Relaxed structures: MnAu

In MnAu, one Mn atom in 16 was replaced by Cr or Cu. All runs used one cell of 32 atoms, in which the atoms and the lattice relaxed.

Cr substituting for Mn in MnAu (Pm-3m), 1 in 16, spin-polarized, not the ground state, relaxed in PBEsol (Quantum ESPRESSO):
{"group": "Fm-3m", "cell": {"a": 12.594}, "sites": [["Au", "32f", 0.1242, 0.1242, 0.3758], ["Au", "32f", 0.1255, 0.1255, 0.1255], ["Cr", "4a", 0, 0, 0], ["Mn", "4b", 0, 0, 0.5], ["Mn", "8c", 0.25, 0.25, 0.25], ["Mn", "24d", 0, 0.25, 0.25], ["Mn", "24e", 0, 0, 0.2466]]}

Cu substituting for Mn in MnAu (Pm-3m), 1 in 16, spin-polarized, not the ground state, relaxed in PBEsol (Quantum ESPRESSO):
{"group": "Fm-3m", "cell": {"a": 12.593}, "sites": [["Au", "32f", 0.1245, 0.1245, 0.3755], ["Au", "32f", 0.125, 0.125, 0.125], ["Cu", "4a", 0, 0, 0], ["Mn", "4b", 0, 0, 0.5], ["Mn", "8c", 0.25, 0.25, 0.25], ["Mn", "24d", 0, 0.25, 0.25], ["Mn", "24e", 0, 0, 0.2481]]}
